Crystal record: Ta5AlC6 (Pmmm)

This crystal was modelled from Ta5NbC6 (Pmmm; itself made from TaC by substitution) by replacing Nb by Al.

Method
We optimised the atoms and lattice with plane-wave PBE in GPAW, keeping the symmetry. For comparison we relaxed it with the machine-learned potential PET-MAD-S 1.6.

Computing times, on virtual CPUs of a shared server
Method | k-points | One run
PBE (GPAW) | 10×7×3 | 2 min on 6 CPUs
r2SCAN+rVV10 (VASP) | 10×7×3 | not given
PET-MAD-S 1.6 | n/a | under 1 s on 1 CPU
One run is the wall time to compute the 12-atom cell from scratch, at fixed geometry with those k-points, plus any analysis of its bands, orbitals and charges, which differs between methods.

The density of states is a broadened average over interpolated bands, and can be 20% or more from the value at the Fermi level itself. The formation energy's elemental references include diamond-cubic C.

Structure
The crystal is orthorhombic, Pmmm (No. 47), with a = 3.144 Å, b = 4.459 Å, c = 9.432 Å. Its sites are C 1e (0, 1/2, 0), 2r (0, 1/2, 0.332), 1d (1/2, 0, 1/2), 2s (1/2, 0, 0.161); Al 1a (0, 0, 0); Ta 2q (0, 0, 0.333), 2t (1/2, 1/2, 0.164), 1h (1/2, 1/2, 1/2).

Stability
At 0 K, PET-MAD-S 1.6 finds no imaginary vibration in a supercell of 48 atoms.

Properties
Formation energy (eV/atom): PBE gives −0.504, PET-MAD-S 1.6 gives −0.618
Volume per atom (Å³): PBE gives 11.02, PET-MAD-S 1.6 gives 10.87
Bulk modulus (GPa): PET-MAD-S 1.6 gives 274
Density of states within 0.4 eV of E_F (states/eV per atom): PBE gives 0.28

It has no band gap in PBE, and the states at the Fermi level are mainly Ta d.